Relaxed structures: Hf5ZrN6

One point defect at a time was put into Hf5ZrN6: Hf vacancy (site 1 of 3); Hf vacancy (site 2 of 3); Zr-on-Hf antisite (site 2 of 3). The perfect cell has 36 atoms. Its lattice was held, and the atoms relaxed.

A neutral Hf vacancy (site 1 of 3) in Hf5ZrN6 (P-3m1), 36-atom cell, relaxed in PBE (VASP):
{"group": "P31m", "cell": {"a": 5.566, "c": 15.754}, "sites": [["Hf", "1a", 0, 0, 0.6671], ["Hf", "2b", "1/3", "2/3", 0.1653], ["Hf", "2b", "1/3", "2/3", 0.6675], ["Hf", "3c", 0, 0.3243, 0.3296], ["Hf", "3c", 0, 0.3298, 0.8352], ["Hf", "3c", 0, 0.6792, 0.0033], ["N", "1a", 0, 0, 0.4125], ["N", "1a", 0, 0, 0.9167], ["N", "2b", "1/3", "2/3", 0.4105], ["N", "2b", "1/3", "2/3", 0.9185], ["N", "3c", 0, 0.3339, 0.5873], ["N", "3c", 0, 0.3468, 0.081], ["N", "3c", 0, 0.6518, 0.2511], ["N", "3c", 0, 0.6659, 0.7516], ["Zr", "3c", 0, 0.6684, 0.4991]]}

A neutral Hf vacancy (site 2 of 3) in Hf5ZrN6 (P-3m1), 36-atom cell, relaxed in PBE (VASP):
{"group": "P-31m", "cell": {"a": 5.566, "c": 15.754}, "sites": [["Hf", "2c", "1/3", "2/3", 0], ["Hf", "6k", 0, 0.3221, 0.1624], ["Hf", "6k", 0, 0.3315, 0.6684], ["N", "2e", 0, 0, 0.2494], ["N", "4h", "1/3", "2/3", 0.2473], ["N", "6k", 0, 0.3341, 0.4116], ["N", "6k", 0, 0.3464, 0.9149], ["Zr", "1b", 0, 0, 0.5], ["Zr", "2d", "1/3", "2/3", 0.5]]}

A neutral Zr-on-Hf antisite (site 2 of 3) in Hf5ZrN6 (P-3m1), 36-atom cell, relaxed in PBE (VASP):
{"group": "P-31m", "cell": {"a": 5.566, "c": 15.754}, "sites": [["Hf", "2c", "1/3", "2/3", 0], ["Hf", "6k", 0, 0.3315, 0.1656], ["Hf", "6k", 0, 0.3326, 0.667], ["N", "2e", 0, 0, 0.2495], ["N", "4h", "1/3", "2/3", 0.2492], ["N", "6k", 0, 0.3336, 0.4122], ["N", "6k", 0, 0.3395, 0.9156], ["Zr", "1a", 0, 0, 0], ["Zr", "1b", 0, 0, 0.5], ["Zr", "2d", "1/3", "2/3", 0.5]]}
